Orthorhombic Na2CdS2 from first principles

This crystal was derived from Na2ZnS2 (Ibam) by replacing Zn by Cd.

How was it computed?
PBEsol: plane-wave DFT (VASP), gave the structure
B3LYP: hybrid DFT (Quantum ESPRESSO), at the PBEsol geometry

Computing times, on virtual CPUs of a shared Intel Xeon server
Method | k-points | One run
PBEsol (VASP) | 6×6×6 | not given
B3LYP (Quantum ESPRESSO) | 3×3×3 | 20 min on 16 CPUs
One run is the wall time to compute the 10-atom cell from scratch, at fixed geometry with those k-points, plus any analysis of its bands, orbitals and charges, which differs between methods.

A machine-learned potential finds that this structure, once disturbed, distorts and gains at least 13 meV per atom. The formation energy's elemental references include the S8 molecule.

Where are the atoms?
The crystal is orthorhombic (Ibam). Its primitive cell in extended XYZ format, in Å:
10
Lattice="-3.4318 5.3859 3.1397 3.4318 -5.3859 3.1397 3.4318 5.3859 -3.1397" pbc="T T T"
Na 2.499 1.508 0
Na 0.932 3.878 3.14
Na 2.499 -1.508 3.14
Na 0.932 6.894 0
S 1.593 1.232 3.14
S 1.839 4.153 0
S -1.839 4.153 3.14
S 5.271 1.232 0
Cd 0 0 1.57
Cd 0 0 4.71

What does the calculation predict?
Property | Method and value
Band gap (eV) | PBEsol gives 1.71, B3LYP gives 3.09
Formation energy (eV/atom) | PBEsol gives −0.884
Volume per atom (Å³) | PBEsol gives 23.21
Harmonic-mean electron mass (m_e) | PBEsol gives 0.232
Harmonic-mean hole mass (m_e) | PBEsol gives 0.62
Long-wavelength refractive index | PBEsol gives 2.15

In PBEsol the gap is direct; the valence edge is mainly S p; the conduction edge is mainly S s and Na s.

What is known of its stability?
At 0 K, PBEsol finds it unstable, with imaginary vibration at the zone centre (down to 41i cm⁻¹).